Relaxed structures: AuInSn2

In AuInSn2, every Au atom was replaced by Cu, Pd or Ag. Each began in the structure of AuInSn2, and the atoms and the lattice relaxed within its symmetry.

AuInSn2 (P-3m1), unstable to distortion according to a learned potential, relaxed in PBEsol (GPAW):
{"group": "P-3m1", "cell": {"a": 4.466, "c": 5.915}, "sites": [["Au", "1b", 0, 0, 0.5], ["In", "1a", 0, 0, 0], ["Sn", "2d", "1/3", "2/3", 0.3025]]}

AuInSn2 (P-3m1), unstable to distortion according to a learned potential, relaxed in WC (SIESTA):
{"group": "P-3m1", "cell": {"a": 4.499, "c": 5.937}, "sites": [["Au", "1b", 0, 0, 0.5], ["In", "1a", 0, 0, 0], ["Sn", "2d", "1/3", "2/3", 0.3022]]}

CuInSn2 (P-3m1), relaxed in WC (SIESTA):
{"group": "P-3m1", "cell": {"a": 4.393, "c": 5.626}, "sites": [["Cu", "1b", 0, 0, 0.5], ["In", "1a", 0, 0, 0], ["Sn", "2d", "1/3", "2/3", 0.3189]]}

PdInSn2 (P-3m1), relaxed in WC (SIESTA):
{"group": "P-3m1", "cell": {"a": 4.511, "c": 5.478}, "sites": [["In", "1a", 0, 0, 0], ["Pd", "1b", 0, 0, 0.5], ["Sn", "2d", "1/3", "2/3", 0.312]]}

AgInSn2 (P-3m1), relaxed in WC (SIESTA):
{"group": "P-3m1", "cell": {"a": 4.558, "c": 5.746}, "sites": [["Ag", "1b", 0, 0, 0.5], ["In", "1a", 0, 0, 0], ["Sn", "2d", "1/3", "2/3", 0.2976]]}

CuInSn2 (P-3m1), held on the lattice of AuInSn2, relaxed in PBEsol (GPAW):
{"group": "P-3m1", "cell": {"a": 4.466, "c": 5.916}, "sites": [["Cu", "1b", 0, 0, 0.5], ["In", "1a", 0, 0, 0], ["Sn", "2d", "1/3", "2/3", 0.3309]]}

CuInSn2 (P-3m1), held on the lattice of AuInSn2, relaxed in WC (SIESTA):
{"group": "P-3m1", "cell": {"a": 4.501, "c": 5.931}, "sites": [["Cu", "1b", 0, 0, 0.5], ["In", "1a", 0, 0, 0], ["Sn", "2d", "1/3", "2/3", 0.3302]]}
